Computed properties of Ti3Mo2Zn (Cmmm)

The starting structure is a calculated one from the Alexandria database (agm005705969).

r2SCAN: meta-GGA DFT (our DFT code), gave the structure
PBEsol: plane-wave DFT (our DFT code), relaxed for itself

Computing times, on virtual CPUs of a shared AMD EPYC server
Method | k-points | One run
r2SCAN (our DFT code) | 9×9×11 | 88 s on 1 CPU
PBEsol (our DFT code) | 9×9×11 | 50 s on 1 CPU
rSCAN (VASP) | 9×9×11 | not given
HSE06 (our DFT code) | 7×7×9 | 94 s on 6 CPUs
One run is the wall time to compute the 6-atom cell from scratch, at fixed geometry with those k-points, plus any analysis of its bands, orbitals and charges, which differs between methods.

The plasma energy is the unscreened one, from the bands' slopes on the Fermi surface, which was sampled on a fine grid of its own, and not on the k-mesh. It is not the plasmon's energy, which is shifted by transitions between bands. Among metals that have been measured, Drude fits to optical data mostly come within 10% of such values for simple and noble metals. They are up to about 40% lower for transition metals and their compounds, and lower still for strongly correlated ones. The mean over directions is a root mean square. The resistivity is only the part that phonons cause in a perfect, ordered crystal, by the Boltzmann equation with harmonic phonons and no thermal expansion. In tests, half of 74 compounds measured 1.1 to 2 times r2SCAN's value, or 1.2 to 2.1 times PBEsol's, in part from their defects. A quarter measured more, carbides often several times as much, and a few about a third less than was computed. The mean over directions is the inverse of the mean conductivity, and is near a polycrystal's value.

The crystal is orthorhombic (Cmmm). Its primitive cell in extended XYZ format, in Å:
6
Lattice="2.223 -6.4877 0 2.223 6.4877 0 0 0 3.2387" pbc="T T T"
Ti 0 0 0
Ti 2.223 -2.264 0
Ti 2.223 2.264 0
Zn 2.223 0 1.619
Mo 2.223 -4.389 1.619
Mo 2.223 4.389 1.619

At 0 K, r2SCAN finds no imaginary vibration in a supercell of 216 atoms.

Property | r2SCAN | PBEsol
Formation energy (eV/atom) | −0.166 | −0.169
Volume per atom (Å³) | 15.57 | 15.16
Resistivity from phonons at 300 K (mean over directions), in μΩ cm | 30.5 | 25.9
Drude plasma energy (mean over directions), in eV | 4.71 | 4.90

It has no band gap in r2SCAN, and the states at the Fermi level are mainly Ti d and Mo d. It has none in HSE06 either.